Computed properties of Ta4Co3Ir3Al6 (C2)

Ta4Co3Ir3Al6 was built from Ta2Co3Al3 (P-4m2; itself made from TiCo3 by substitution) by replacing 50% of the Co by Ir in an ordered pattern, then rearranging the Ir and Co atoms into a pattern of space group C2.

Structure relaxed by r2SCAN in the program VASP. Relaxed separately: PBEsol (VASP) and the machine-learned potential PET-OMat-S.

Computing times, on virtual CPUs of a shared Intel Xeon server
Method | k-points | One run
r2SCAN (VASP) | 6×6×6 | not given
r2SCAN (GPAW) | 6×6×6 | 83 min on 8 CPUs
PBEsol (VASP) | 6×6×6 | not given
MS-B86bl (VASP) | 6×6×6 | not given
PET-OMat-S | n/a | under 1 s on 1 CPU
PBEsol+DMFT (w2dynamics) | 6×6×6 | not given
One run is the wall time to compute the 16-atom cell from scratch, at fixed geometry with those k-points, plus any analysis of its bands, orbitals and charges, which differs between methods. DMFT's k-points and times are for primitive cells, which can have fewer atoms, and one run covers its bands and all the iterations of its loop.

r2SCAN tends to overstate a metal's moments. The spins were started parallel, and another order may lie lower.

Formation energy (eV/atom): r2SCAN gives −0.390, PBEsol gives −0.340, PET-OMat-S gives −0.361
Spin moment per atom (μB): r2SCAN gives 0.33, PBEsol gives 0.14
Volume per atom (Å³): r2SCAN gives 14.59, PBEsol gives 14.26, PET-OMat-S gives 14.69
Bulk modulus (GPa): PET-OMat-S gives 185

It has no band gap in r2SCAN, and the states at the Fermi level are mainly Co d, Ta d and Ir d. Dynamical mean-field theory (PBEsol+DMFT in w2dynamics; U = 7.3 eV and J = 0.88 eV on Co d) describes the paramagnet at 600 K. Such results depend on U and J. The paramagnet is a Fermi liquid. It has a mass enhancement of 1.4 and no large unscreened d moment.

At 0 K, PET-OMat-S finds no imaginary vibration in a supercell of 64 atoms.

{"space_group": "C2 (No. 5)", "abc_angstrom": [16.552, 5.457, 5.473], "angles": [90, 109.19, 90], "sites": [["Al", "4c", 0.3774, 0.7608, 0.1205], ["Al", "4c", 0.12, 0.7499, 0.3652], ["Al", "4c", 0.2478, 0.0052, 0.7494], ["Ir", "4c", 0.3691, 0.2519, 0.1173], ["Co", "4c", 0.1295, 0.255, 0.379], ["Ir", "2b", 0, 0.0048, 0.5], ["Co", "2a", 0, 0.5105, 0], ["Ta", "2a", 0, 0.0167, 0], ["Ta", "2b", 0, 0.4929, 0.5], ["Ta", "4c", 0.2499, 0.0053, 0.2612]]}